Crystal record: BaLu2Ta (P-6m2)

This crystal was modelled from BaY2Zr (P-6m2; itself made from LaY by substitution) by replacing Y by Lu, then replacing Zr by Ta.

How was it computed?
PBEsol: plane-wave DFT (VASP), gave the structure
PET-MAD-S 1.6: machine-learned potential, relaxed for itself

Computing times, on virtual CPUs of a shared server
Method | k-points | One run
PBEsol (VASP) | 11×11×3 | not given
rSCAN (GPAW) | 11×11×3 | 7 min on 2 CPUs
PET-MAD-S 1.6 | n/a | under 1 s on 1 CPU
One run is the wall time to compute the 4-atom cell from scratch, at fixed geometry with those k-points, plus any analysis of its bands, orbitals and charges, which differs between methods.

A machine-learned potential finds that this structure, once disturbed, distorts and gains at least 223 meV per atom. The density of states is a broadened average over interpolated bands, and can be 20% or more from the value at the Fermi level itself. The Fermi velocity is from interpolated bands, which at times puts it 10 to 20% too low.

Where are the atoms?
The crystal is hexagonal, P-6m2 (No. 187), with a = 3.332 Å, c = 11.538 Å. Its sites are Lu 2g (0, 0, 0.2941); Ta 1d (1/3, 2/3, 1/2); Ba 1e (2/3, 1/3, 0).

What does the calculation predict?
Formation energy (eV/atom): PBEsol gives 0.448, PET-MAD-S 1.6 gives 0.439
Volume per atom (Å³): PBEsol gives 27.73, PET-MAD-S 1.6 gives 28.27
Density of states at E_F (states/eV per atom): PBEsol gives 1.27
Mean Fermi velocity (10⁵ m/s): PBEsol gives 2.7

It has no band gap in PBEsol, and the states at the Fermi level are mainly Lu d and Ta d.

What is known of its stability?
At 0 K, PET-MAD-S 1.6 finds a vibration that is very soft or unstable. In PBEsol it is unstable against its elements.